Sn5Se4Te (Immm)

This crystal was derived from Pb5Se4Te (Immm) by replacing Pb by Sn.

The geometry is from r2SCAN (VASP, 500 eV cutoff) under symmetry constraints. Values from PBEsol (VASP) and the machine-learned potential PET-OMat-S follow a separate relaxation.

Computing times, on virtual CPUs of a shared Intel Xeon server
Method | k-points | One run
r2SCAN (VASP) | 7×7×7 | not given
r2SCAN (GPAW) | 7×7×7 | 33 min on 8 CPUs
PBEsol (VASP) | 7×7×7 | not given
MS1 (VASP) | 7×7×7 | not given
PET-OMat-S | n/a | under 1 s on 1 CPU
One run is the wall time to compute the 10-atom cell from scratch, at fixed geometry with those k-points, plus any analysis of its bands, orbitals and charges, which differs between methods.

data_Sn5Se4Te
_symmetry_space_group_name_H-M 'Immm'
_symmetry_Int_Tables_number 71
_cell_length_a 4.305
_cell_length_b 6.109
_cell_length_c 21.507
_cell_angle_alpha 90
_cell_angle_beta 90
_cell_angle_gamma 90
loop_
_atom_site_label
_atom_site_fract_x
_atom_site_fract_y
_atom_site_fract_z
Se1 0.5 0 0.0999
Se2 0 0.5 0.2034
Te1 0 0.5 0
Sn1 0 0 0
Sn2 0 0 0.1985
Sn3 0 0 0.3934

Method | Formation energy (eV/atom) | Volume per atom (Å³)
r2SCAN | −0.367 | 28.28
PBEsol | −0.403 | 27.29
PET-OMat-S | −0.402 | 28.79

It has no band gap in r2SCAN.

At 0 K, PET-OMat-S finds it unstable, with imaginary vibration at the zone centre (down to 48i cm⁻¹).